Relaxed structures: Ag2HgI4

In Ag2HgI4, every Ag atom was replaced by Li, Na or Tl. Each began in the structure of Ag2HgI4, and the atoms and the lattice relaxed within its symmetry.

Ag2HgI4 (I-4), relaxed in PBE (GPAW):
{"group": "I-4", "cell": {"a": 6.536, "c": 13.2}, "sites": [["Ag", "2b", 0, 0, 0.5], ["Ag", "2d", 0, 0.5, 0.75], ["Hg", "2a", 0, 0, 0], ["I", "8g", 0.2407, 0.7416, 0.3703]]}

Ag2HgI4 (I-4), relaxed in revPBE+D3(BJ) (SIESTA):
{"group": "I-4", "cell": {"a": 6.373, "c": 12.439}, "sites": [["Ag", "2b", 0, 0, 0.5], ["Ag", "2d", 0, 0.5, 0.75], ["Hg", "2a", 0, 0, 0], ["I", "8g", 0.221, 0.7215, 0.3607]]}

Li2HgI4 (I-4), relaxed in PBEsol (ABINIT):
{"group": "I-4", "cell": {"a": 6.255, "c": 12.613}, "sites": [["Hg", "2a", 0, 0, 0], ["I", "8g", 0.2333, 0.7434, 0.3664], ["Li", "2b", 0, 0, 0.5], ["Li", "2d", 0, 0.5, 0.75]]}

Li2HgI4 (I-4), relaxed in PBE (GPAW):
{"group": "I-4", "cell": {"a": 6.439, "c": 13.085}, "sites": [["Hg", "2a", 0, 0, 0], ["I", "8g", 0.2421, 0.7521, 0.3706], ["Li", "2b", 0, 0, 0.5], ["Li", "2d", 0, 0.5, 0.75]]}

Li2HgI4 (I-4), relaxed in revPBE+D3(BJ) (SIESTA):
{"group": "I-4", "cell": {"a": 6.217, "c": 12.512}, "sites": [["Hg", "2a", 0, 0, 0], ["I", "8g", 0.2235, 0.7426, 0.3627], ["Li", "2b", 0, 0, 0.5], ["Li", "2d", 0, 0.5, 0.75]]}

Na2HgI4 (I-4), relaxed in PBEsol (ABINIT):
{"group": "I-4", "cell": {"a": 6.78, "c": 12.743}, "sites": [["Hg", "2a", 0, 0, 0], ["I", "8g", 0.2035, 0.2613, 0.1336], ["Na", "2b", 0, 0, 0.5], ["Na", "2d", 0, 0.5, 0.75]]}

Na2HgI4 (I-4), relaxed in PBE (GPAW):
{"group": "I-4", "cell": {"a": 6.856, "c": 13.929}, "sites": [["Hg", "2a", 0, 0, 0], ["I", "8g", 0.2194, 0.2498, 0.1255], ["Na", "2b", 0, 0, 0.5], ["Na", "2d", 0, 0.5, 0.75]]}

Na2HgI4 (I-4), held on the lattice of Ag2HgI4, relaxed in r2SCAN (VASP):
{"group": "I-4", "cell": {"a": 6.427, "c": 12.907}, "sites": [["Hg", "2a", 0, 0, 0], ["I", "8g", 0.2075, 0.2707, 0.1359], ["Na", "2b", 0, 0, 0.5], ["Na", "2d", 0, 0.5, 0.75]]}

Na2HgI4 (I-4), held on the lattice of Ag2HgI4, relaxed in PBEsol (ABINIT):
{"group": "I-4", "cell": {"a": 6.317, "c": 12.647}, "sites": [["Hg", "2a", 0, 0, 0], ["I", "8g", 0.1994, 0.2764, 0.1395], ["Na", "2b", 0, 0, 0.5], ["Na", "2d", 0, 0.5, 0.75]]}

Na2HgI4 (I-4), held on the lattice of Ag2HgI4, relaxed in PBE (GPAW):
{"group": "I-4", "cell": {"a": 6.536, "c": 13.202}, "sites": [["Hg", "2a", 0, 0, 0], ["I", "8g", 0.2076, 0.2686, 0.1347], ["Na", "2b", 0, 0, 0.5], ["Na", "2d", 0, 0.5, 0.75]]}

Na2HgI4 (I-4), held on the lattice of Ag2HgI4, relaxed in revPBE+D3(BJ) (SIESTA):
{"group": "I-4", "cell": {"a": 6.373, "c": 12.44}, "sites": [["Hg", "2a", 0, 0, 0], ["I", "8g", 0.2056, 0.2802, 0.141], ["Na", "2b", 0, 0, 0.5], ["Na", "2d", 0, 0.5, 0.75]]}
